Computed properties of Mo4CrW3Mn4Al4 (P-43m)

This crystal was built from MoCrMnAl (F-43m) by replacing 75% of the Cr by W in an ordered pattern.

Method
VASP relaxed the cell in PBEsol, with PBE PAW potentials (Al, Cr_pv, Mn_pv, Mo_sv, W_sv), a 500 eV cutoff, Gaussian smearing of 0.1 eV. A copy was also relaxed with the machine-learned potential SevenNet-0.

Computing times, on virtual CPUs of a shared AMD EPYC server
Method | k-points | One run
PBEsol (VASP) | 6×6×6 | not given
r2SCAN (our DFT code) | 6×6×6 | 1.9 min on 1 CPU
SevenNet-0 | n/a | under 1 s on 1 CPU
PBEsol+DMFT (w2dynamics) | 6×6×6 | not given
One run is the wall time to compute the 16-atom cell from scratch, at fixed geometry with those k-points, plus any analysis of its bands, orbitals and charges, which differs between methods. DMFT's k-points and times are for primitive cells, which can have fewer atoms, and one run covers its bands and all the iterations of its loop.

The formation energy's elemental references include antiferromagnetic fcc Mn. Bulk Mo4CrW3Mn4Al4 was computed with parallel spins. At its relaxed geometry under PBEsol, the lower of two antiparallel starts ends about 20 meV per magnetic atom lower, so the moment, gap and stability given are not the ground state's.

Structure
{"space_group": "P-43m (No. 215)", "abc_angstrom": [6.043, 6.043, 6.043], "angles": [90, 90, 90], "sites": [["Al", "4e", 0.2549, 0.2549, 0.2549], ["W", "3d", 0, 0, 0.5], ["Cr", "1b", 0.5, 0.5, 0.5], ["Mn", "3c", 0, 0.5, 0.5], ["Mn", "1a", 0, 0, 0], ["Mo", "4e", 0.2557, 0.2557, 0.7443]]}

Stability
At 0 K, PBEsol in our DFT code finds no imaginary vibration at the zone centre. In PBEsol it is unstable against its elements.

Properties
Formation energy (eV/atom): PBEsol gives 0.043, SevenNet-0 gives −0.124
Spin moment per atom (μB): PBEsol gives 0.44
Volume per atom (Å³): PBEsol gives 13.79, SevenNet-0 gives 14.29
Bulk modulus (GPa): SevenNet-0 gives 184

It has no band gap in PBEsol, and the states at the Fermi level are mainly Mn d and W d. LDA in our DFT code has no result, as its electronic state failed the program's own checks. The hybrid HSE06 in our DFT code has no result, as its electronic state failed the program's own checks. Dynamical mean-field theory (PBEsol+DMFT in w2dynamics; U = 4.5 eV and J = 0.7 eV on Cr d; U = 6 eV and J = 0.76 eV on Mn d; U = 3.2 eV and J = 0.53 eV on Mo d) describes the paramagnet at 600 K. Such results depend on U and J. The paramagnet is a metal whose carriers scatter off the localised d electrons of Mn, so no mass enhancement is given. It has unscreened d moments of up to 2.3 μB.